Relaxed structures: Y2Zn17

Biaxial strain was applied to Y2Zn17 in the (0001) plane. Positive strain is tensile. The atoms and the rest of the lattice relaxed, so that the only stress is the imposed one.

Y2Zn17 (R-3m), relaxed in PBEsol (GPAW):
{"group": "R-3m", "cell": {"a": 8.795, "c": 12.855}, "sites": [["Y", "6c", 0, 0, 0.3358], ["Zn", "6c", 0, 0, 0.0997], ["Zn", "9d", 0, 0.5, 0.5], ["Zn", "18f", 0, 0.2963, 0], ["Zn", "18h", 0.0082, 0.5041, 0.1527]]}

Y2Zn17 (R-3m), relaxed in optB86b-vdW (VASP):
{"group": "R-3m", "cell": {"a": 8.89, "c": 13.007}, "sites": [["Y", "6c", 0, 0, 0.3352], ["Zn", "6c", 0, 0, 0.0998], ["Zn", "9d", 0, 0.5, 0.5], ["Zn", "18f", 0, 0.2968, 0], ["Zn", "18h", 0.0096, 0.5048, 0.1521]]}

Y2Zn17 (R-3m), relaxed in BEEF-vdW (VASP):
{"group": "R-3m", "cell": {"a": 9.037, "c": 13.249}, "sites": [["Y", "6c", 0, 0, 0.3344], ["Zn", "6c", 0, 0, 0.0997], ["Zn", "9d", 0, 0.5, 0.5], ["Zn", "18f", 0, 0.2976, 0], ["Zn", "18h", 0.0101, 0.505, 0.1519]]}

Y2Zn17 (R-3m), relaxed in LDA (SIESTA):
{"group": "R-3m", "cell": {"a": 8.577, "c": 12.54}, "sites": [["Y", "6c", 0, 0, 0.3364], ["Zn", "6c", 0, 0, 0.0992], ["Zn", "9d", 0, 0.5, 0.5], ["Zn", "18f", 0, 0.294, 0], ["Zn", "18h", 0.007, 0.5035, 0.1531]]}

Y2Zn17 (R-3m), -1.2% biaxial strain in the (0001) plane, relaxed in r2SCAN (VASP):
{"group": "R-3m", "cell": {"a": 8.76, "c": 13.026}, "sites": [["Y", "6c", 0, 0, 0.3351], ["Zn", "6c", 0, 0, 0.0989], ["Zn", "9d", 0, 0.5, 0.5], ["Zn", "18f", 0, 0.2961, 0], ["Zn", "18h", 0.0079, 0.5039, 0.1537]]}

Y2Zn17 (R-3m), -1.2% biaxial strain in the (0001) plane, relaxed in PBEsol (GPAW):
{"group": "R-3m", "cell": {"a": 8.69, "c": 12.935}, "sites": [["Y", "6c", 0, 0, 0.335], ["Zn", "6c", 0, 0, 0.0992], ["Zn", "9d", 0, 0.5, 0.5], ["Zn", "18f", 0, 0.2969, 0], ["Zn", "18h", 0.0083, 0.5041, 0.1526]]}

Y2Zn17 (R-3m), -1.2% biaxial strain in the (0001) plane, relaxed in BEEF-vdW (VASP):
{"group": "R-3m", "cell": {"a": 8.928, "c": 13.329}, "sites": [["Y", "6c", 0, 0, 0.3334], ["Zn", "6c", 0, 0, 0.0993], ["Zn", "9d", 0, 0.5, 0.5], ["Zn", "18f", 0, 0.2979, 0], ["Zn", "18h", 0.01, 0.505, 0.1516]]}

Y2Zn17 (R-3m), -1.2% biaxial strain in the (0001) plane, relaxed in LDA (SIESTA):
{"group": "R-3m", "cell": {"a": 8.471, "c": 12.612}, "sites": [["Y", "6c", 0, 0, 0.3356], ["Zn", "6c", 0, 0, 0.0988], ["Zn", "9d", 0, 0.5, 0.5], ["Zn", "18f", 0, 0.2948, 0], ["Zn", "18h", 0.0073, 0.5037, 0.1532]]}

Y2Zn17 (R-3m), +1.2% biaxial strain in the (0001) plane, relaxed in r2SCAN (VASP):
{"group": "R-3m", "cell": {"a": 8.973, "c": 12.884}, "sites": [["Y", "6c", 0, 0, 0.3367], ["Zn", "6c", 0, 0, 0.0995], ["Zn", "9d", 0, 0.5, 0.5], ["Zn", "18f", 0, 0.294, 0], ["Zn", "18h", 0.0078, 0.5039, 0.1535]]}

Y2Zn17 (R-3m), +1.2% biaxial strain in the (0001) plane, relaxed in PBEsol (GPAW):
{"group": "R-3m", "cell": {"a": 8.901, "c": 12.786}, "sites": [["Y", "6c", 0, 0, 0.3367], ["Zn", "6c", 0, 0, 0.1001], ["Zn", "9d", 0, 0.5, 0.5], ["Zn", "18f", 0, 0.2958, 0], ["Zn", "18h", 0.0082, 0.5041, 0.1527]]}

Y2Zn17 (R-3m), +1.2% biaxial strain in the (0001) plane, relaxed in BEEF-vdW (VASP):
{"group": "R-3m", "cell": {"a": 9.145, "c": 13.176}, "sites": [["Y", "6c", 0, 0, 0.3351], ["Zn", "6c", 0, 0, 0.1], ["Zn", "9d", 0, 0.5, 0.5], ["Zn", "18f", 0, 0.297, 0], ["Zn", "18h", 0.0105, 0.5053, 0.152]]}

Y2Zn17 (R-3m), +1.2% biaxial strain in the (0001) plane, relaxed in LDA (SIESTA):
{"group": "R-3m", "cell": {"a": 8.677, "c": 12.482}, "sites": [["Y", "6c", 0, 0, 0.3371], ["Zn", "6c", 0, 0, 0.0995], ["Zn", "9d", 0, 0.5, 0.5], ["Zn", "18f", 0, 0.2934, 0], ["Zn", "18h", 0.0066, 0.5033, 0.1531]]}

Y2Zn17 (R-3m), +2.4% biaxial strain in the (0001) plane, relaxed in r2SCAN (VASP):
{"group": "R-3m", "cell": {"a": 9.08, "c": 12.823}, "sites": [["Y", "6c", 0, 0, 0.3375], ["Zn", "6c", 0, 0, 0.0999], ["Zn", "9d", 0, 0.5, 0.5], ["Zn", "18f", 0, 0.2939, 0], ["Zn", "18h", 0.0078, 0.5039, 0.1533]]}

Y2Zn17 (R-3m), +2.4% biaxial strain in the (0001) plane, relaxed in PBEsol (GPAW):
{"group": "R-3m", "cell": {"a": 9.006, "c": 12.719}, "sites": [["Y", "6c", 0, 0, 0.3375], ["Zn", "6c", 0, 0, 0.1005], ["Zn", "9d", 0, 0.5, 0.5], ["Zn", "18f", 0, 0.2953, 0], ["Zn", "18h", 0.0082, 0.5041, 0.1526]]}

Y2Zn17 (R-3m), +2.4% biaxial strain in the (0001) plane, relaxed in optB86b-vdW (VASP):
{"group": "R-3m", "cell": {"a": 9.103, "c": 12.865}, "sites": [["Y", "6c", 0, 0, 0.3369], ["Zn", "6c", 0, 0, 0.1005], ["Zn", "9d", 0, 0.5, 0.5], ["Zn", "18f", 0, 0.2961, 0], ["Zn", "18h", 0.0099, 0.505, 0.1522]]}

Y2Zn17 (R-3m), +2.4% biaxial strain in the (0001) plane, relaxed in BEEF-vdW (VASP):
{"group": "R-3m", "cell": {"a": 9.253, "c": 13.107}, "sites": [["Y", "6c", 0, 0, 0.3361], ["Zn", "6c", 0, 0, 0.1003], ["Zn", "9d", 0, 0.5, 0.5], ["Zn", "18f", 0, 0.2969, 0], ["Zn", "18h", 0.0108, 0.5054, 0.152]]}

Y2Zn17 (R-3m), +2.4% biaxial strain in the (0001) plane, relaxed in LDA (SIESTA):
{"group": "R-3m", "cell": {"a": 8.78, "c": 12.423}, "sites": [["Y", "6c", 0, 0, 0.3379], ["Zn", "6c", 0, 0, 0.0999], ["Zn", "9d", 0, 0.5, 0.5], ["Zn", "18f", 0, 0.2926, 0], ["Zn", "18h", 0.0062, 0.5031, 0.1532]]}

Y2Zn17 (R-3m), +2.4% biaxial strain in the (0001) plane, other dimensions held, relaxed in r2SCAN (VASP):
{"group": "R-3m", "cell": {"a": 9.08, "c": 12.951}, "sites": [["Y", "6c", 0, 0, 0.3367], ["Zn", "6c", 0, 0, 0.0996], ["Zn", "9d", 0, 0.5, 0.5], ["Zn", "18f", 0, 0.2942, 0], ["Zn", "18h", 0.0081, 0.504, 0.1537]]}

Y2Zn17 (R-3m), +2.4% biaxial strain in the (0001) plane, other dimensions held, relaxed in PBEsol (GPAW):
{"group": "R-3m", "cell": {"a": 9.006, "c": 12.856}, "sites": [["Y", "6c", 0, 0, 0.3367], ["Zn", "6c", 0, 0, 0.1001], ["Zn", "9d", 0, 0.5, 0.5], ["Zn", "18f", 0, 0.2953, 0], ["Zn", "18h", 0.0083, 0.5041, 0.1528]]}

Y2Zn17 (R-3m), +2.4% biaxial strain in the (0001) plane, other dimensions held, relaxed in BEEF-vdW (VASP):
{"group": "R-3m", "cell": {"a": 9.253, "c": 13.248}, "sites": [["Y", "6c", 0, 0, 0.3351], ["Zn", "6c", 0, 0, 0.1001], ["Zn", "9d", 0, 0.5, 0.5], ["Zn", "18f", 0, 0.2967, 0], ["Zn", "18h", 0.011, 0.5055, 0.1519]]}

Y2Zn17 (R-3m), +2.4% biaxial strain in the (0001) plane, other dimensions held, relaxed in LDA (SIESTA):
{"group": "R-3m", "cell": {"a": 8.78, "c": 12.545}, "sites": [["Y", "6c", 0, 0, 0.3372], ["Zn", "6c", 0, 0, 0.0995], ["Zn", "9d", 0, 0.5, 0.5], ["Zn", "18f", 0, 0.2927, 0], ["Zn", "18h", 0.0063, 0.5031, 0.1533]]}
